Computed properties of Fe2PdPtNi4B4 (Amm2)

This crystal was derived from FePdNi2B2 (Fmm2; itself made from Ni2B by substitution) by replacing 50% of the Pd by Pt in an ordered pattern.

The geometry is from r2SCAN (our DFT code, 500 eV cutoff) under symmetry constraints. Values from the hybrid HSE06 (our DFT code) and PBEsol (our DFT code) follow a separate relaxation.

Computing times, on virtual CPUs of a shared Intel Xeon server
Method | k-points | One run
r2SCAN (our DFT code) | 8×7×7 | 4.3 min on 2 CPUs
PBEsol (our DFT code) | 8×7×7 | 2.7 min on 2 CPUs
MS1 (VASP) | 8×7×7 | not given
r2SCAN+rVV10 (our DFT code) | 8×7×7 | 4.1 min on 4 CPUs
HSE06 (our DFT code) | 8×7×7 | 3 min on 16 CPUs
PBEsol+DMFT (w2dynamics) | 8×8×8 | not given
One run is the wall time to compute the 12-atom cell from scratch, at fixed geometry with those k-points, plus any analysis of its bands, orbitals and charges, which differs between methods. DMFT's k-points and times are for primitive cells, which can have fewer atoms, and one run covers its bands and all the iterations of its loop.

r2SCAN tends to overstate a metal's moments. HSE06 tends to make a metal's bands too wide and its moments too large, so a GGA is often nearer to measurement. The density of states is a broadened average over interpolated bands, and can be 20% or more from the value at the Fermi level itself. Bulk Fe2PdPtNi4B4 was computed with parallel spins. At its relaxed geometry under PBEsol, the lower of two antiparallel starts ends within 15 meV per magnetic atom, so the true order is left open. That test may not hold for r2SCAN, which finds much larger moments.

{"space_group": "Amm2 (No. 38)", "abc_angstrom": [4.4, 7.339, 7.204], "angles": [90, 90, 90], "sites": [["B", "8f", 0.254, 0.25, 0.244], ["Fe", "2b", 0.5, 0, 0.1744], ["Fe", "2a", 0, 0, 0.6734], ["Ni", "4e", 0.5, 0.1712, 0.4981], ["Ni", "4d", 0, 0.1727, 0.0024], ["Pt", "2b", 0.5, 0, 0.8374], ["Pd", "2a", 0, 0, 0.3377]]}

Property | r2SCAN | HSE06 | PBEsol
Formation energy (eV/atom) | −0.138 | −0.154 | −0.210
Spin moment per atom (μB) | 0.47 | 0.52 | 0.31
Volume per atom (Å³) | 9.69 | 9.83 | 9.44
Density of states within 0.4 eV of E_F (states/eV per atom) | 0.64 | 0.33 | 0.78

It has no band gap in r2SCAN, and the states at the Fermi level are mainly Ni d and Fe d. It has none in HSE06 either. Dynamical mean-field theory (PBEsol+DMFT in w2dynamics; U = 6.6 eV and J = 0.82 eV on Fe d; U = 8.5 eV and J = 0.93 eV on Ni d; U = 5.1 eV and J = 0.7 eV on Pd d) describes the paramagnet at 600 K. Such results depend on U and J. The paramagnet is a metal whose quasiparticles are damped, so its mass enhancement is rough. It has a mass enhancement of 2.3 and unscreened d moments of up to 1.4 μB.

At 0 K, r2SCAN finds it unstable, with imaginary vibration at the zone centre (down to 112i cm⁻¹).